Monoclinic K8LiAlP4 from first principles

The starting structure is that of K4ZnP2 (R-3m), with Zn replaced by equal parts of Li and Al in one ordered arrangement.

How was it computed?
PBE: plane-wave DFT (GPAW), gave the structure
PET-OMat-S: machine-learned potential, relaxed for itself

Computing times, on virtual CPUs of a shared server
Method | k-points | One run
PBE (GPAW) | 5×5×3 | 3.9 min on 6 CPUs
r2SCAN (VASP) | 5×5×3 | not given
PET-OMat-S | n/a | under 1 s on 1 CPU
One run is the wall time to compute the 14-atom cell from scratch, at fixed geometry with those k-points, plus any analysis of its bands, orbitals and charges, which differs between methods.

The formation energy's elemental references include orthorhombic P.

Where are the atoms?
The crystal is monoclinic (C2/m). Its primitive cell in extended XYZ format, in Å:
14
Lattice="9.1171 -2.8401 0.078 9.1171 2.8401 0.078 -1.7647 0 9.728" pbc="T T T"
Li 8.235 0 4.942
Al 0 0 0
P 14.309 0 9.45
P 10.521 0 5.484
P 5.949 0 4.4
P 2.16 0 0.434
K 10.902 0 8.684
K 13.722 0 5.781
K 6.124 0 7.658
K 0.214 0 6.621
K 2.747 0 4.103
K 5.568 0 1.2
K 16.256 0 3.263
K 10.345 0 2.226

What does the calculation predict?
Property | PBE | PET-OMat-S
Formation energy (eV/atom) | −0.347 | −0.340
Bulk modulus (GPa) | 14 | 13
Shear modulus (GPa) | 7 | 7

What is known of its stability?
At 0 K, PBE finds no imaginary vibration at the zone centre.